Trigonal Bi8Se3S from first principles

The starting structure is that of Bi2Se (P-3m1), with 1/4 of the Se replaced by S in one ordered arrangement.

PBE: plane-wave DFT (VASP), gave the structure
PET-OMAD-S: machine-learned potential, relaxed for itself

Computing times, on virtual CPUs of a shared server
Method | k-points | One run
PBE (VASP) | 8×8×1 | 3.8 min on 1 CPU
MS2 (VASP) | 8×8×1 | 11 min on 2 CPUs
PET-OMAD-S | n/a | under 1 s on 1 CPU
One run is the wall time to compute the 12-atom cell from scratch, at fixed geometry with those k-points, plus any analysis of its bands, orbitals and charges, which differs between methods.

The density of states is a broadened average over interpolated bands, and can be 20% or more from the value at the Fermi level itself. The formation energy's elemental references include the S8 molecule.

The crystal is trigonal, P3m1 (No. 156), with a = 4.229 Å, c = 24.347 Å. Its sites are S 1a (0, 0, 0.2239); Se 1c (2/3, 1/3, 0.7779), 1b (1/3, 2/3, 0.3580), 1b (1/3, 2/3, 0.6370); Bi 1c (2/3, 1/3, 0.5371), 1a (0, 0, 0.4583), 1c (2/3, 1/3, 0.2891), 1a (0, 0, 0.7060), 1c (2/3, 1/3, 0.0576), 1a (0, 0, 0.9487), 1b (1/3, 2/3, 0.1359), 1b (1/3, 2/3, 0.8704).

Property | PBE | PET-OMAD-S
Formation energy (eV/atom) | −0.150 | −0.197
Volume per atom (Å³) | 31.42 | 29.74
Bulk modulus (GPa) | n/a | 46
Density of states within 0.4 eV of E_F (states/eV per atom) | 0.44 | n/a

It has no band gap in PBE, and the states at the Fermi level are mainly Bi p.

At 0 K, PET-OMAD-S finds no imaginary vibration in a supercell of 48 atoms.